Computed properties of BaCaMg4Au6 (I4/mmm)

This crystal was built from CaMg2Au3 (P4/mmm) by replacing 50% of the Ca by Ba in an ordered pattern.

We optimised the atoms and lattice with plane-wave r2SCAN in our DFT code, keeping the symmetry. For comparison we relaxed it with the hybrid HSE06 (our DFT code), PBEsol (our DFT code) and the machine-learned potential PET-OMat-S.

Computing times, on virtual CPUs of a shared AMD EPYC server
Method | k-points | One run
r2SCAN (our DFT code) | 7×7×7 | 1.9 min on 1 CPU
PBEsol (our DFT code) | 7×7×7 | 67 s on 1 CPU
mBEEF (VASP) | 7×7×7 | not given
TPSS (VASP) | 7×7×7 | not given
HSE06 (our DFT code) | 7×7×7 | 54 s on 16 CPUs
PET-OMat-S | n/a | under 1 s on 1 CPU
One run is the wall time to compute the 12-atom cell from scratch, at fixed geometry with those k-points, plus any analysis of its bands, orbitals and charges, which differs between methods.

HSE06 tends to make a metal's bands too wide and its moments too large, so a GGA is often nearer to measurement. The density of states is a broadened average over interpolated bands, and can be 20% or more from the value at the Fermi level itself.

data_BaCaMg4Au6
_symmetry_space_group_name_H-M 'I4/mmm'
_symmetry_Int_Tables_number 139
_cell_length_a 4.867
_cell_length_b 4.867
_cell_length_c 20.947
_cell_angle_alpha 90
_cell_angle_beta 90
_cell_angle_gamma 90
loop_
_atom_site_label
_atom_site_fract_x
_atom_site_fract_y
_atom_site_fract_z
Mg1 0 0 0.1774
Mg2 0 0 0.3275
Ba1 0 0 0
Ca1 0 0 0.5
Au1 0 0.5 0.25
Au2 0 0.5 0.1068

Formation energy (eV/atom): r2SCAN gives −0.593, HSE06 gives −0.547, PBEsol gives −0.571, PET-OMat-S gives −0.588
Volume per atom (Å³): r2SCAN gives 20.67, HSE06 gives 21.03, PBEsol gives 20.18, PET-OMat-S gives 21.32
Bulk modulus (GPa): PET-OMat-S gives 59
Density of states within 0.4 eV of E_F (states/eV per atom): r2SCAN gives 0.40, HSE06 gives 0.36, PBEsol gives 0.40

It has no band gap in r2SCAN. It has none in HSE06 either.

At 0 K, r2SCAN finds a vibration that is very soft or unstable. Its r2SCAN energy of mixing from CaMg2Au3 and BaMg2Au3 in the P4/mmm structure is +31 meV/atom.